Relaxed structures: HfNiGe

Films of HfNiGe with (10-10) faces were cut to different thicknesses. Each has the bulk's composition, and bare surfaces. Indices refer to the conventional cell of the ordered crystal (P63mc). The in-plane lattice was held at the bulk's, and all atoms relaxed.

The (10-10) surface of HfNiGe (P63mc), 3.5 Å film, relaxed in r2SCAN (VASP):
6
Lattice="4.0644 0 0 0 6.4702 0 0 0 15.3404" pbc="T T F"
Ge 0 4.649 6.523
Ni 0 2.216 6.602
Hf 2.032 0.024 7.428
Hf 2.032 3.259 7.912
Ni 0 5.451 8.739
Ge 0 1.413 8.818

The (10-10) surface of HfNiGe (P63mc), 3.5 Å film, relaxed in PBEsol (VASP):
6
Lattice="4.0536 0 0 0 6.4004 0 0 0 15.3404" pbc="T T F"
Ge 0 4.603 6.487
Ni 0 2.165 6.623
Hf 2.027 0.047 7.428
Hf 2.027 3.247 7.912
Ni 0 5.365 8.717
Ge 0 1.402 8.853

The (10-10) surface of HfNiGe (P63mc), 7.0 Å film, relaxed in r2SCAN (VASP):
12
Lattice="4.0644 0 0 0 6.4702 0 0 0 18.8509" pbc="T T F"
Ge 0 4.764 6.488
Ni 0 2.223 6.56
Hf 2.032 3.277 7.648
Hf 2.032 6.422 7.565
Ge 0 1.441 8.811
Ni 0 5.355 8.9
Ni 2.032 2.12 9.951
Ge 2.032 4.676 10.04
Hf 0 0.042 11.203
Hf 0 3.187 11.286
Ni 2.032 5.458 12.291
Ge 2.032 1.529 12.363

The (10-10) surface of HfNiGe (P63mc), 7.0 Å film, relaxed in PBEsol (VASP):
12
Lattice="4.0536 0 0 0 6.4004 0 0 0 18.8509" pbc="T T F"
Ge 0 4.721 6.487
Ni 0 2.173 6.569
Hf 2.027 3.241 7.645
Hf 2.027 6.372 7.572
Ge 0 1.439 8.83
Ni 0 5.283 8.893
Ni 2.027 2.083 9.957
Ge 2.027 4.639 10.021
Hf 0 0.041 11.206
Hf 0 3.172 11.278
Ni 2.027 5.373 12.282
Ge 2.027 1.521 12.364

The (10-10) surface of HfNiGe (P63mc), 10.5 Å film, relaxed in r2SCAN (VASP):
18
Lattice="4.0644 0 0 0 6.4702 0 0 0 22.3615" pbc="T T F"
Ge 0 4.757 6.475
Ni 0 2.207 6.584
Hf 2.032 6.433 7.501
Hf 2.032 3.293 7.68
Ge 0 1.405 8.82
Ni 0 5.383 8.887
Ni 2.032 2.114 9.995
Ge 2.032 4.779 10.009
Hf 0 3.232 11.118
Hf 0 6.467 11.243
Ge 2.032 1.544 12.352
Ni 2.032 5.349 12.367
Ni 0 2.148 13.474
Ge 0 4.64 13.541
Hf 2.032 0.058 14.681
Hf 2.032 3.198 14.86
Ni 0 5.442 15.778
Ge 0 1.522 15.886

The (10-10) surface of HfNiGe (P63mc), 10.5 Å film, relaxed in PBEsol (VASP):
18
Lattice="4.0536 0 0 0 6.4004 0 0 0 22.3615" pbc="T T F"
Ge 0 4.713 6.481
Ni 0 2.17 6.594
Hf 2.027 6.381 7.522
Hf 2.027 3.26 7.691
Ge 0 1.403 8.836
Ni 0 5.311 8.887
Ni 2.027 2.066 9.998
Ge 2.027 4.738 10.011
Hf 0 3.201 11.116
Hf 0 0.001 11.245
Ge 2.027 1.538 12.35
Ni 2.027 5.266 12.364
Ni 0 2.111 13.475
Ge 0 4.603 13.526
Hf 2.027 0.06 14.67
Hf 2.027 3.181 14.84
Ni 0 5.37 15.767
Ge 0 1.513 15.881

The (10-10) surface of HfNiGe (P63mc), 14.0 Å film, relaxed in r2SCAN (VASP):
24
Lattice="4.0644 0 0 0 6.4702 0 0 0 25.872" pbc="T T F"
Ge 0 4.758 6.463
Ni 0 2.209 6.58
Hf 2.032 6.43 7.514
Hf 2.032 3.292 7.669
Ge 0 1.422 8.813
Ni 0 5.376 8.879
Ni 2.032 2.126 10.002
Ge 2.032 4.761 10.011
Hf 0 3.232 11.148
Hf 0 6.469 11.198
Ge 2.032 1.499 12.353
Ni 2.032 5.39 12.365
Ni 0 2.155 13.507
Ge 0 4.734 13.519
Hf 2.032 3.234 14.674
Hf 2.032 6.467 14.724
Ge 0 1.526 15.861
Ni 0 5.361 15.87
Ni 2.032 2.141 16.993
Ge 2.032 4.657 17.059
Hf 0 0.057 18.203
Hf 0 3.194 18.358
Ni 2.032 5.444 19.292
Ge 2.032 1.523 19.409

The (10-10) surface of HfNiGe (P63mc), 14.0 Å film, relaxed in PBEsol (VASP):
24
Lattice="4.0536 0 0 0 6.4004 0 0 0 25.872" pbc="T T F"
Ge 0 4.716 6.47
Ni 0 2.171 6.591
Hf 2.027 6.379 7.538
Hf 2.027 3.26 7.681
Ge 0 1.421 8.832
Ni 0 5.304 8.88
Ni 2.027 2.082 10.008
Ge 2.027 4.719 10.015
Hf 0 0.002 11.203
Hf 0 3.202 11.155
Ge 2.027 1.492 12.354
Ni 2.027 5.31 12.365
Ni 0 2.109 13.507
Ge 0 4.692 13.518
Hf 2.027 0.002 14.717
Hf 2.027 3.202 14.669
Ge 0 1.518 15.857
Ni 0 5.282 15.864
Ni 2.027 2.104 16.992
Ge 2.027 4.621 17.04
Hf 0 0.06 18.191
Hf 0 3.179 18.334
Ni 2.027 5.371 19.281
Ge 2.027 1.516 19.402
